Relaxed structures: Mg3ZnSi2O8

In Mg3ZnSi2O8, one Si atom in 6 was replaced by Ga, Ge or In. All runs used one cell of 42 atoms, in which the atoms and the lattice relaxed.

Ga substituting for Si in Mg3ZnSi2O8 (P-3m1), 1 in 6, spin-polarized, relaxed in r2SCAN (VASP):
{"group": "R3", "cell": {"a": 10.252, "c": 14.483}, "sites": [["Ga", "3a", 0, 0, 0.6501], ["Mg", "9b", 0.0003, 0.1656, 0.4992], ["Mg", "9b", 0.0011, 0.1683, 0.1666], ["Mg", "9b", 0.167, 0.4983, 0.5032], ["O", "3a", 0, 0, 0.0914], ["O", "3a", 0, 0, 0.4205], ["O", "3a", 0, 0, 0.772], ["O", "9b", 0.0002, 0.8425, 0.5836], ["O", "9b", 0.0008, 0.8547, 0.9305], ["O", "9b", 0.0008, 0.3341, 0.2447], ["O", "9b", 0.0023, 0.4795, 0.4083], ["O", "9b", 0.1431, 0.3338, 0.0735], ["O", "9b", 0.1453, 0.1444, 0.2583], ["O", "9b", 0.1473, 0.3351, 0.4063], ["Si", "3a", 0, 0, 0.3092], ["Si", "3a", 0, 0, 0.98], ["Si", "9b", 0.0022, 0.3355, 0.3564], ["Zn", "9b", 0.0037, 0.6677, 0.3284]]}

Ga substituting for Si in Mg3ZnSi2O8 (P-3m1), 1 in 6, spin-polarized, relaxed in PBEsol (VASP):
{"group": "R3", "cell": {"a": 10.263, "c": 14.534}, "sites": [["Ga", "3a", 0, 0, 0.6503], ["Mg", "9b", 0, 0.1654, 0.4995], ["Mg", "9b", 0.0013, 0.1683, 0.1666], ["Mg", "9b", 0.167, 0.4982, 0.503], ["O", "3a", 0, 0, 0.092], ["O", "3a", 0, 0, 0.4213], ["O", "3a", 0, 0, 0.7718], ["O", "9b", 0.0004, 0.8423, 0.5842], ["O", "9b", 0.0007, 0.3339, 0.244], ["O", "9b", 0.0008, 0.8541, 0.9305], ["O", "9b", 0.002, 0.48, 0.408], ["O", "9b", 0.1439, 0.3338, 0.0733], ["O", "9b", 0.1459, 0.1451, 0.2585], ["O", "9b", 0.1478, 0.3349, 0.4061], ["Si", "3a", 0, 0, 0.3098], ["Si", "3a", 0, 0, 0.9803], ["Si", "9b", 0.0021, 0.3353, 0.356], ["Zn", "9b", 0.0038, 0.6671, 0.3284]]}

Ge substituting for Si in Mg3ZnSi2O8 (P-3m1), 1 in 6, relaxed in r2SCAN (VASP):
{"group": "R3", "cell": {"a": 10.286, "c": 14.421}, "sites": [["Ge", "3a", 0, 0, 0.9789], ["Mg", "9b", 0.0004, 0.167, 0.8313], ["Mg", "9b", 0.0005, 0.1674, 0.5], ["Mg", "9b", 0.1658, 0.4983, 0.8362], ["O", "3a", 0, 0, 0.0982], ["O", "3a", 0, 0, 0.4233], ["O", "3a", 0, 0, 0.7541], ["O", "9b", 0.0002, 0.4764, 0.0741], ["O", "9b", 0.0002, 0.8475, 0.9197], ["O", "9b", 0.0003, 0.8553, 0.2612], ["O", "9b", 0.0014, 0.3345, 0.5783], ["O", "9b", 0.0022, 0.4797, 0.7417], ["O", "9b", 0.145, 0.1444, 0.5917], ["O", "9b", 0.1467, 0.3356, 0.7407], ["Si", "3a", 0, 0, 0.3114], ["Si", "3a", 0, 0, 0.6422], ["Si", "9b", 0.0003, 0.3317, 0.0237], ["Zn", "9b", 0.0011, 0.6676, 0.3321]]}

Ge substituting for Si in Mg3ZnSi2O8 (P-3m1), 1 in 6, relaxed in PBEsol (VASP):
{"group": "R3", "cell": {"a": 10.294, "c": 14.476}, "sites": [["Ge", "3a", 0, 0, 0.9794], ["Mg", "9b", 0.0003, 0.167, 0.8314], ["Mg", "9b", 0.0006, 0.1674, 0.5], ["Mg", "9b", 0.1658, 0.4983, 0.8362], ["O", "3a", 0, 0, 0.0986], ["O", "3a", 0, 0, 0.424], ["O", "3a", 0, 0, 0.7549], ["O", "9b", 0.0002, 0.4772, 0.0739], ["O", "9b", 0.0002, 0.8471, 0.9201], ["O", "9b", 0.0004, 0.8546, 0.2613], ["O", "9b", 0.0014, 0.3343, 0.5776], ["O", "9b", 0.0021, 0.4803, 0.7415], ["O", "9b", 0.1457, 0.1451, 0.5919], ["O", "9b", 0.1473, 0.3355, 0.7405], ["Si", "3a", 0, 0, 0.3118], ["Si", "3a", 0, 0, 0.6427], ["Si", "9b", 0.0003, 0.3318, 0.0233], ["Zn", "9b", 0.0015, 0.668, 0.3319]]}

In substituting for Si in Mg3ZnSi2O8 (P-3m1), 1 in 6, spin-polarized, relaxed in r2SCAN (VASP):
{"group": "R3", "cell": {"a": 10.278, "c": 14.656}, "sites": [["In", "3a", 0, 0, 0.6555], ["Mg", "9b", 0.0006, 0.1655, 0.4953], ["Mg", "9b", 0.002, 0.1699, 0.1665], ["Mg", "9b", 0.1662, 0.4949, 0.5083], ["O", "3a", 0, 0, 0.0934], ["O", "3a", 0, 0, 0.4173], ["O", "3a", 0, 0, 0.7869], ["O", "9b", 0.0006, 0.8344, 0.5745], ["O", "9b", 0.0006, 0.8544, 0.9353], ["O", "9b", 0.0037, 0.3366, 0.2459], ["O", "9b", 0.0076, 0.4828, 0.4091], ["O", "9b", 0.1389, 0.3337, 0.0729], ["O", "9b", 0.1457, 0.1435, 0.2573], ["O", "9b", 0.1519, 0.3397, 0.4047], ["Si", "3a", 0, 0, 0.3074], ["Si", "3a", 0, 0, 0.9834], ["Si", "9b", 0.0001, 0.3277, 0.6901], ["Zn", "9b", 0.0021, 0.6686, 0.3253]]}

In substituting for Si in Mg3ZnSi2O8 (P-3m1), 1 in 6, spin-polarized, relaxed in PBEsol (VASP):
{"group": "R3", "cell": {"a": 10.29, "c": 14.699}, "sites": [["In", "3a", 0, 0, 0.9886], ["Mg", "9b", 0.0001, 0.1652, 0.8292], ["Mg", "9b", 0.0021, 0.1699, 0.4998], ["Mg", "9b", 0.1665, 0.4943, 0.8414], ["O", "3a", 0, 0, 0.12], ["O", "3a", 0, 0, 0.4274], ["O", "3a", 0, 0, 0.7516], ["O", "9b", 0.001, 0.8337, 0.9084], ["O", "9b", 0.0011, 0.854, 0.2687], ["O", "9b", 0.0038, 0.3364, 0.5785], ["O", "9b", 0.0073, 0.4832, 0.7422], ["O", "9b", 0.1398, 0.3338, 0.406], ["O", "9b", 0.1463, 0.1442, 0.5909], ["O", "9b", 0.1524, 0.3394, 0.7379], ["Si", "3a", 0, 0, 0.317], ["Si", "3a", 0, 0, 0.6413], ["Si", "9b", 0, 0.3277, 0.023], ["Zn", "9b", 0.003, 0.6688, 0.6587]]}
